Relaxed structures: SrCaCdAsSb

In SrCaCdAsSb, a fraction x of the Sb atoms was replaced by P. Every composition used one cell of 10 atoms with 2 of these sites, and the atoms and the lattice relaxed.

SrCaCdAsSb (Cmc21), relaxed in SOGGA (VASP):
{"group": "Cmc2_1", "cell": {"a": 4.492, "b": 16.866, "c": 7.431}, "sites": [["As", "4a", 0, 0.1703, 0.4122], ["Ca", "4a", 0, 0.0302, 0.6372], ["Cd", "4a", 0, 0.4048, 0.8095], ["Sb", "4a", 0, 0.4298, 0.4226], ["Sr", "4a", 0, 0.2122, 0.0032]]}

SrCaCdAsSb (Cmc21), relaxed in HISS+SOC (our DFT code):
{"group": "Cmc2_1", "cell": {"a": 4.506, "b": 17.177, "c": 7.646}, "sites": [["As", "4a", 0, 0.1707, 0.4059], ["Ca", "4a", 0, 0.035, 0.6378], ["Cd", "4a", 0, 0.4044, 0.8074], ["Sb", "4a", 0, 0.4332, 0.4296], ["Sr", "4a", 0, 0.211, 0.004]]}

SrCaCdAsSb (Cmc21), relaxed in vdW-DF-cx (SIESTA):
{"group": "Cmc2_1", "cell": {"a": 4.531, "b": 17.008, "c": 7.402}, "sites": [["As", "4a", 0, 0.1703, 0.4177], ["Ca", "4a", 0, 0.0283, 0.6354], ["Cd", "4a", 0, 0.4047, 0.8108], ["Sb", "4a", 0, 0.4285, 0.4182], ["Sr", "4a", 0, 0.2118, 0.0027]]}

Sr2Ca2Cd2As2SbP (Cm), relaxed in PBEsol (our DFT code):
{"group": "Cm", "cell": {"a": 16.971, "b": 4.396, "c": 7.142, "beta": 90.65}, "sites": [["As", "2a", 0.1719, 0, 0.4167], ["As", "2a", 0.3264, 0.5, 0.9254], ["Ca", "2a", 0.0332, 0, 0.6521], ["Ca", "2a", 0.4752, 0.5, 0.1333], ["Cd", "2a", 0.0974, 0.5, 0.2998], ["Cd", "2a", 0.4048, 0, 0.8226], ["P", "2a", 0.0602, 0.5, 0.9334], ["Sb", "2a", 0.4355, 0, 0.4275], ["Sr", "2a", 0.2006, 0, 0.9777], ["Sr", "2a", 0.2947, 0.5, 0.4809]]}

Sr2Ca2Cd2As2SbP (Cm), relaxed in r2SCAN (our DFT code):
{"group": "Cm", "cell": {"a": 17.18, "b": 4.431, "c": 7.279, "beta": 90.61}, "sites": [["As", "2a", 0.1713, 0, 0.4139], ["As", "2a", 0.3268, 0.5, 0.9216], ["Ca", "2a", 0.0346, 0, 0.6523], ["Ca", "2a", 0.4736, 0.5, 0.1335], ["Cd", "2a", 0.0969, 0.5, 0.2988], ["Cd", "2a", 0.405, 0, 0.8209], ["P", "2a", 0.0598, 0.5, 0.9355], ["Sb", "2a", 0.4364, 0, 0.4303], ["Sr", "2a", 0.201, 0, 0.9803], ["Sr", "2a", 0.2946, 0.5, 0.4823]]}

Sr2Ca2Cd2As2SbP (Cm), relaxed in SOGGA (VASP):
{"group": "Cm", "cell": {"a": 16.946, "b": 4.399, "c": 7.081, "beta": 90.65}, "sites": [["As", "2a", 0.172, 0, 0.4185], ["As", "2a", 0.3265, 0.5, 0.9281], ["Ca", "2a", 0.0321, 0, 0.6523], ["Ca", "2a", 0.4765, 0.5, 0.1338], ["Cd", "2a", 0.0978, 0.5, 0.3009], ["Cd", "2a", 0.4045, 0, 0.8244], ["P", "2a", 0.0603, 0.5, 0.9325], ["Sb", "2a", 0.4352, 0, 0.4264], ["Sr", "2a", 0.2004, 0, 0.9744], ["Sr", "2a", 0.2949, 0.5, 0.4781]]}

Sr2Ca2Cd2As2SbP (Cm), relaxed in HISS+SOC (our DFT code):
{"group": "Cm", "cell": {"a": 17.138, "b": 4.419, "c": 7.316, "beta": 90.61}, "sites": [["As", "2a", 0.1708, 0, 0.4106], ["As", "2a", 0.3272, 0.5, 0.9174], ["Ca", "2a", 0.0355, 0, 0.6534], ["Ca", "2a", 0.4727, 0.5, 0.1343], ["Cd", "2a", 0.0967, 0.5, 0.2982], ["Cd", "2a", 0.4052, 0, 0.8201], ["P", "2a", 0.0593, 0.5, 0.9376], ["Sb", "2a", 0.4367, 0, 0.4322], ["Sr", "2a", 0.2014, 0, 0.9825], ["Sr", "2a", 0.2944, 0.5, 0.4832]]}

Sr2Ca2Cd2As2SbP (Cm), relaxed in vdW-DF-cx (SIESTA):
{"group": "Cm", "cell": {"a": 17.134, "b": 4.434, "c": 7.029, "beta": 90.54}, "sites": [["As", "2a", 0.1725, 0, 0.4266], ["As", "2a", 0.3258, 0.5, 0.9359], ["Ca", "2a", 0.0302, 0, 0.6507], ["Ca", "2a", 0.4782, 0.5, 0.1326], ["Cd", "2a", 0.0986, 0.5, 0.303], ["Cd", "2a", 0.4037, 0, 0.828], ["P", "2a", 0.0613, 0.5, 0.9285], ["Sb", "2a", 0.4346, 0, 0.4234], ["Sr", "2a", 0.1992, 0, 0.9679], ["Sr", "2a", 0.2958, 0.5, 0.4728]]}

SrCaCdAsP (Cmc21), relaxed in PBEsol (our DFT code):
{"group": "Cmc2_1", "cell": {"a": 4.294, "b": 16.917, "c": 6.841}, "sites": [["As", "4a", 0, 0.1744, 0.4317], ["Ca", "4a", 0, 0.0263, 0.6481], ["Cd", "4a", 0, 0.4033, 0.8128], ["P", "4a", 0, 0.4427, 0.436], ["Sr", "4a", 0, 0.1951, 0.9561]]}

SrCaCdAsP (Cmc21), relaxed in r2SCAN (our DFT code):
{"group": "Cmc2_1", "cell": {"a": 4.332, "b": 17.123, "c": 6.945}, "sites": [["As", "4a", 0, 0.1736, 0.0704], ["Ca", "4a", 0, 0.0269, 0.8513], ["Cd", "4a", 0, 0.4036, 0.6878], ["P", "4a", 0, 0.4429, 0.062], ["Sr", "4a", 0, 0.1955, 0.5438]]}

SrCaCdAsP (Cmc21), relaxed in SOGGA (VASP):
{"group": "Cmc2_1", "cell": {"a": 4.293, "b": 16.875, "c": 6.806}, "sites": [["As", "4a", 0, 0.1745, 0.0675], ["Ca", "4a", 0, 0.0257, 0.8517], ["Cd", "4a", 0, 0.4032, 0.6864], ["P", "4a", 0, 0.4426, 0.0647], ["Sr", "4a", 0, 0.195, 0.545]]}

SrCaCdAsP (Cmc21), relaxed in HISS+SOC (our DFT code):
{"group": "Cmc2_1", "cell": {"a": 4.323, "b": 17.088, "c": 6.958}, "sites": [["As", "4a", 0, 0.1731, 0.0732], ["Ca", "4a", 0, 0.0273, 0.8504], ["Cd", "4a", 0, 0.4037, 0.688], ["P", "4a", 0, 0.4433, 0.0602], ["Sr", "4a", 0, 0.1956, 0.5435]]}

SrCaCdAsP (Cmc21), relaxed in vdW-DF-cx (SIESTA):
{"group": "Cmc2_1", "cell": {"a": 4.317, "b": 17.048, "c": 6.803}, "sites": [["As", "4a", 0, 0.175, 0.439], ["Ca", "4a", 0, 0.0246, 0.6469], ["Cd", "4a", 0, 0.4024, 0.8147], ["P", "4a", 0, 0.4418, 0.4323], ["Sr", "4a", 0, 0.1944, 0.9518]]}
